Relaxed structures: BaCrO4

In BaCrO4, one Ba atom in 6 was replaced by Sr or Cs. All runs used one cell of 36 atoms, in which the atoms and the lattice relaxed.

BaCrO4 (I41/amd), relaxed in r2SCAN (VASP):
{"group": "I4_1/amd", "origin": 2, "cell": {"a": 7.884, "c": 6.859}, "sites": [["Ba", "4a", 0, 0.25, 0.875], ["Cr", "4b", 0, 0.25, 0.375], ["O", "16h", 0, 0.0826, 0.2288]]}

BaCrO4 (I41/amd), relaxed in PBEsol (VASP):
{"group": "I4_1/amd", "origin": 2, "cell": {"a": 7.833, "c": 6.771}, "sites": [["Ba", "4a", 0, 0.25, 0.875], ["Cr", "4b", 0, 0.25, 0.375], ["O", "16h", 0, 0.0826, 0.2275]]}

BaCrO4 (I41/amd), relaxed in LDA+U (SIESTA):
{"group": "I4_1/amd", "origin": 2, "cell": {"a": 7.673, "c": 6.724}, "sites": [["Ba", "4a", 0, 0.25, 0.875], ["Cr", "4b", 0, 0.25, 0.375], ["O", "16h", 0, 0.0805, 0.2267]]}

Sr substituting for Ba in BaCrO4 (I41/amd), 1 in 6, relaxed in r2SCAN (VASP):
{"group": "I-4m2", "cell": {"a": 7.837, "c": 20.421}, "sites": [["Ba", "2a", 0, 0, 0], ["Ba", "4e", 0, 0, 0.3326], ["Ba", "4f", 0, 0.5, 0.582], ["Cr", "2b", 0, 0, 0.5], ["Cr", "2d", 0, 0.5, 0.75], ["Cr", "4e", 0, 0, 0.1672], ["Cr", "4f", 0, 0.5, 0.0879], ["O", "8i", 0, 0.1681, 0.882], ["O", "8i", 0, 0.1684, 0.5489], ["O", "8i", 0, 0.1705, 0.2156], ["O", "8i", 0, 0.332, 0.0386], ["O", "8i", 0, 0.332, 0.7008], ["O", "8i", 0, 0.3331, 0.3622], ["Sr", "2c", 0, 0.5, 0.25]]}

Sr substituting for Ba in BaCrO4 (I41/amd), 1 in 6, relaxed in PBEsol (VASP):
{"group": "I-4m2", "cell": {"a": 7.79, "c": 20.169}, "sites": [["Ba", "2a", 0, 0, 0], ["Ba", "4e", 0, 0, 0.3326], ["Ba", "4f", 0, 0.5, 0.582], ["Cr", "2b", 0, 0, 0.5], ["Cr", "2d", 0, 0.5, 0.75], ["Cr", "4e", 0, 0, 0.1671], ["Cr", "4f", 0, 0.5, 0.0877], ["O", "8i", 0, 0.1681, 0.8826], ["O", "8i", 0, 0.1684, 0.5493], ["O", "8i", 0, 0.1703, 0.2159], ["O", "8i", 0, 0.332, 0.7004], ["O", "8i", 0, 0.3321, 0.038], ["O", "8i", 0, 0.3328, 0.3621], ["Sr", "2c", 0, 0.5, 0.25]]}

Sr substituting for Ba in BaCrO4 (I41/amd), 1 in 6, relaxed in LDA+U (SIESTA):
{"group": "I-4m2", "cell": {"a": 7.632, "c": 20.011}, "sites": [["Ba", "2a", 0, 0, 0], ["Ba", "4e", 0, 0, 0.3327], ["Ba", "4f", 0, 0.5, 0.5819], ["Cr", "2b", 0, 0, 0.5], ["Cr", "2d", 0, 0.5, 0.75], ["Cr", "4e", 0, 0, 0.1674], ["Cr", "4f", 0, 0.5, 0.088], ["O", "8i", 0, 0.1701, 0.8826], ["O", "8i", 0, 0.1704, 0.5496], ["O", "8i", 0, 0.1732, 0.2163], ["O", "8i", 0, 0.3299, 0.0379], ["O", "8i", 0, 0.3301, 0.7], ["O", "8i", 0, 0.3313, 0.3614], ["Sr", "2c", 0, 0.5, 0.25]]}

Cs substituting for Ba in BaCrO4 (I41/amd), 1 in 6, spin-polarized, relaxed in r2SCAN (VASP):
{"group": "I-4m2", "cell": {"a": 7.948, "c": 20.883}, "sites": [["Ba", "2d", 0, 0.5, 0.75], ["Ba", "4e", 0, 0, 0.3361], ["Ba", "4f", 0, 0.5, 0.0818], ["Cr", "2b", 0, 0, 0.5], ["Cr", "2c", 0, 0.5, 0.25], ["Cr", "4e", 0, 0, 0.1735], ["Cr", "4f", 0, 0.5, 0.586], ["Cs", "2a", 0, 0, 0], ["O", "8i", 0, 0.1664, 0.452], ["O", "8i", 0, 0.1665, 0.7786], ["O", "8i", 0, 0.1692, 0.1274], ["O", "8i", 0, 0.3327, 0.634], ["O", "8i", 0, 0.3342, 0.2984], ["O", "8i", 0, 0.3386, 0.9632]]}

Cs substituting for Ba in BaCrO4 (I41/amd), 1 in 6, spin-polarized, relaxed in PBEsol (VASP):
{"group": "I-4m2", "cell": {"a": 7.897, "c": 20.6}, "sites": [["Ba", "2d", 0, 0.5, 0.75], ["Ba", "4e", 0, 0, 0.3359], ["Ba", "4f", 0, 0.5, 0.0821], ["Cr", "2b", 0, 0, 0.5], ["Cr", "2c", 0, 0.5, 0.25], ["Cr", "4e", 0, 0, 0.1733], ["Cr", "4f", 0, 0.5, 0.5855], ["Cs", "2a", 0, 0, 0], ["O", "8i", 0, 0.1664, 0.4516], ["O", "8i", 0, 0.1668, 0.7782], ["O", "8i", 0, 0.1694, 0.1271], ["O", "8i", 0, 0.3326, 0.634], ["O", "8i", 0, 0.3341, 0.2988], ["O", "8i", 0, 0.3385, 0.9641]]}

Cs substituting for Ba in BaCrO4 (I41/amd), 1 in 6, spin-polarized, relaxed in LDA+U (SIESTA) (doubtful):
{"group": "I-4m2", "cell": {"a": 7.71, "c": 20.424}, "sites": [["Ba", "2a", 0, 0, 0], ["Ba", "4e", 0, 0, 0.3323], ["Ba", "4f", 0, 0.5, 0.5854], ["Cr", "2b", 0, 0, 0.5], ["Cr", "2d", 0, 0.5, 0.75], ["Cr", "4e", 0, 0, 0.1646], ["Cr", "4f", 0, 0.5, 0.0781], ["Cs", "2c", 0, 0.5, 0.25], ["O", "8i", 0, 0.164, 0.2147], ["O", "8i", 0, 0.1685, 0.5491], ["O", "8i", 0, 0.1698, 0.8843], ["O", "8i", 0, 0.3282, 0.3751], ["O", "8i", 0, 0.3309, 0.0291], ["O", "8i", 0, 0.3311, 0.7012]]}
